Relaxed structures: HfTi3O8

Biaxial strain was applied to HfTi3O8 in the (100) plane. Positive strain is tensile. Indices refer to the conventional cell of the ordered crystal (P-4m2). The atoms and the rest of the lattice relaxed, so that the only stress is the imposed one.

HfTi3O8 (P-4m2), relaxed in PBEsol (VASP):
{"group": "P-4m2", "cell": {"a": 3.827, "c": 9.793}, "sites": [["Hf", "1d", 0, 0, 0.5], ["O", "2e", 0, 0, 0.2802], ["O", "2f", 0.5, 0.5, 0.2009], ["O", "2g", 0, 0.5, 0.0381], ["O", "2g", 0, 0.5, 0.4414], ["Ti", "1b", 0.5, 0.5, 0], ["Ti", "2g", 0, 0.5, 0.2383]]}

HfTi3O8 (P-4m2), -1% biaxial strain in the (100) plane, relaxed in PBEsol (VASP):
{"group": "Pmm2", "cell": {"a": 3.788, "b": 3.857, "c": 9.695}, "sites": [["Hf", "1a", 0, 0, 0.4979], ["O", "1a", 0, 0, 0.2789], ["O", "1a", 0, 0, 0.7211], ["O", "1b", 0, 0.5, 0.0367], ["O", "1b", 0, 0.5, 0.4425], ["O", "1c", 0.5, 0, 0.5582], ["O", "1c", 0.5, 0, 0.9634], ["O", "1d", 0.5, 0.5, 0.2022], ["O", "1d", 0.5, 0.5, 0.798], ["Ti", "1b", 0, 0.5, 0.2395], ["Ti", "1c", 0.5, 0, 0.7633], ["Ti", "1d", 0.5, 0.5, 0.9982]]}

HfTi3O8 (P-4m2), -0.5% biaxial strain in the (100) plane, relaxed in PBEsol (VASP):
{"group": "Pmm2", "cell": {"a": 3.808, "b": 3.842, "c": 9.744}, "sites": [["Hf", "1a", 0, 0, 0.499], ["O", "1a", 0, 0, 0.2796], ["O", "1a", 0, 0, 0.7204], ["O", "1b", 0, 0.5, 0.0374], ["O", "1b", 0, 0.5, 0.4419], ["O", "1c", 0.5, 0, 0.5584], ["O", "1c", 0.5, 0, 0.9626], ["O", "1d", 0.5, 0.5, 0.2016], ["O", "1d", 0.5, 0.5, 0.7986], ["Ti", "1b", 0, 0.5, 0.2389], ["Ti", "1c", 0.5, 0, 0.7625], ["Ti", "1d", 0.5, 0.5, 0.9991]]}

HfTi3O8 (P-4m2), +0.5% biaxial strain in the (100) plane, relaxed in PBEsol (VASP):
{"group": "Pmm2", "cell": {"a": 3.812, "b": 3.846, "c": 9.841}, "sites": [["Hf", "1a", 0, 0, 0.499], ["O", "1a", 0, 0, 0.281], ["O", "1a", 0, 0, 0.7192], ["O", "1b", 0, 0.5, 0.0388], ["O", "1b", 0, 0.5, 0.4412], ["O", "1c", 0.5, 0, 0.5591], ["O", "1c", 0.5, 0, 0.9611], ["O", "1d", 0.5, 0.5, 0.2003], ["O", "1d", 0.5, 0.5, 0.7998], ["Ti", "1b", 0, 0.5, 0.2391], ["Ti", "1c", 0.5, 0, 0.7623], ["Ti", "1d", 0.5, 0.5, 0.9991]]}

HfTi3O8 (P-4m2), +1% biaxial strain in the (100) plane, relaxed in PBEsol (VASP):
{"group": "Pmm2", "cell": {"a": 3.797, "b": 3.865, "c": 9.89}, "sites": [["Hf", "1a", 0, 0, 0.498], ["O", "1a", 0, 0, 0.2817], ["O", "1a", 0, 0, 0.7187], ["O", "1b", 0, 0.5, 0.0395], ["O", "1b", 0, 0.5, 0.4409], ["O", "1c", 0.5, 0, 0.5596], ["O", "1c", 0.5, 0, 0.9603], ["O", "1d", 0.5, 0.5, 0.1999], ["O", "1d", 0.5, 0.5, 0.8005], ["Ti", "1b", 0, 0.5, 0.24], ["Ti", "1c", 0.5, 0, 0.7629], ["Ti", "1d", 0.5, 0.5, 0.9981]]}

HfTi3O8 (P-4m2), +1% biaxial strain in the (100) plane, other dimensions held, relaxed in PBEsol (VASP):
{"group": "Pmm2", "cell": {"a": 3.827, "b": 3.865, "c": 9.89}, "sites": [["Hf", "1a", 0, 0, 0.4989], ["O", "1a", 0, 0, 0.2817], ["O", "1a", 0, 0, 0.7186], ["O", "1b", 0, 0.5, 0.0397], ["O", "1b", 0, 0.5, 0.4411], ["O", "1c", 0.5, 0, 0.5591], ["O", "1c", 0.5, 0, 0.9602], ["O", "1d", 0.5, 0.5, 0.1998], ["O", "1d", 0.5, 0.5, 0.8005], ["Ti", "1b", 0, 0.5, 0.2394], ["Ti", "1c", 0.5, 0, 0.7621], ["Ti", "1d", 0.5, 0.5, 0.999]]}
